Relaxed structures: LaNi2In

Superlattices of LaNi2In and LaNi2Pb were built with (100) interfaces. Each has n planes of In and then n of Pb, and n was varied. Each stands free: its atoms and lattice relaxed, so the two kinds of layer share one in-plane lattice. The two pure crystals are given unstrained, in the same structure.

La2Ni4InPb (Pmm2), 1 + 1 superlattice, relaxed in PBEsol (VASP):
{"group": "Pmm2", "cell": {"a": 4.064, "b": 5.247, "c": 7.197}, "sites": [["In", "1d", 0.5, 0.5, 0.6705], ["La", "1a", 0, 0, 0.7294], ["La", "1b", 0, 0.5, 0.271], ["Ni", "1a", 0, 0, 0.0996], ["Ni", "1b", 0, 0.5, 0.8992], ["Ni", "2h", 0.5, 0.2483, 0.9957], ["Pb", "1c", 0.5, 0, 0.3389]]}

La2Ni4InPb (P2/m), 2 + 2 superlattice, relaxed in PBEsol (VASP):
{"group": "P2/m", "cell": {"a": 7.184, "b": 4.069, "c": 10.503, "beta": 90.65}, "sites": [["In", "2n", 0.3362, 0.5, 0.1239], ["La", "2m", 0.2677, 0, 0.8795], ["La", "2m", 0.2749, 0, 0.3766], ["Ni", "1b", 0, 0.5, 0], ["Ni", "1f", 0, 0.5, 0.5], ["Ni", "2m", 0.0927, 0, 0.6274], ["Ni", "2m", 0.1061, 0, 0.1286], ["Ni", "2n", 0.0087, 0.5, 0.2492], ["Pb", "2n", 0.3317, 0.5, 0.6303]]}

LaNi2Pb (Pmma), relaxed in PBEsol (VASP):
{"group": "Pmma", "cell": {"a": 5.304, "b": 4.068, "c": 7.304}, "sites": [["La", "2e", 0.25, 0, 0.7304], ["Ni", "2b", 0, 0.5, 0], ["Ni", "2e", 0.25, 0, 0.0913], ["Pb", "2f", 0.25, 0.5, 0.3294]]}
